Monoclinic Sn4PtS5Se5 from first principles

The starting structure is that of SnS2 (P-3m1), with 1/2 of the S replaced by Se and 1/5 of the Sn replaced by Pt in one ordered arrangement.

How was it computed?
Structure relaxed by r2SCAN+D3(BJ) in the program VASP. Also run on that structure: the hybrid HSE06+D3(BJ) (VASP).

Computing times, on virtual CPUs of a shared Intel Xeon server
Method | k-points | One run
r2SCAN+D3(BJ) (VASP) | 7×3×7 | not given
r2SCAN+D3(BJ) (GPAW) | 7×3×7 | 19 min on 8 CPUs
rSCAN (VASP) | 7×3×7 | not given
HSE06+D3(BJ) (VASP) | 4×2×4 | not given
One run is the wall time to compute the 15-atom cell from scratch, at fixed geometry with those k-points, plus any analysis of its bands, orbitals and charges, which differs between methods.

Spin-orbit coupling is left out of the properties listed below, though the crystal holds Pt. The formation energy's elemental references include the S8 molecule.

Where are the atoms?
The crystal is monoclinic (Cm). Its primitive cell in POSCAR format:
Sn4PtS5Se5
1.0
0 3.7159 0
-2.082 0 8.5586
11.3664 -1.8579 -0.2146
S Se Sn Pt
5 5 4 1
Direct
0.8814 0.9824 0.7629
0.2854 0.2178 0.5707
0.7159 0.8148 0.4317
0.6942 0.3915 0.3884
0.1151 0.012 0.2301
0.3182 0.6004 0.6364
0.0821 0.5746 0.1643
0.5175 0.2209 0.035
0.4802 0.7726 0.9604
0.912 0.4176 0.8239
0.9986 0.9965 0.9971
0.3953 0.1919 0.7907
0.2007 0.5991 0.4014
0.6029 0.8054 0.2057
0.8006 0.4026 0.6013

What does the calculation predict?
Method | Band gap (eV) | Formation energy (eV/atom) | Volume per atom (Å³) | Harmonic-mean electron mass (m_e)
r2SCAN+D3(BJ) | 1.09 | −0.499 | 23.99 | 0.415
HSE06+D3(BJ) | 1.53 | n/a | n/a | n/a

In r2SCAN+D3(BJ) the gap is direct; the valence edge is mainly Se p; the conduction edge is mainly Sn s, Se p and S p. The machine-learned potential PET-OMAD-S+D3(BJ) disagrees on the volume per atom, giving 21.31 Å³. Rev-vdW-DF2 in the program VASP disagrees on the band gap, giving 0.60 eV.

What is known of its stability?
At 0 K, the machine-learned potential PET-OMAD-S+D3(BJ) finds no imaginary vibration in a supercell of 30 atoms.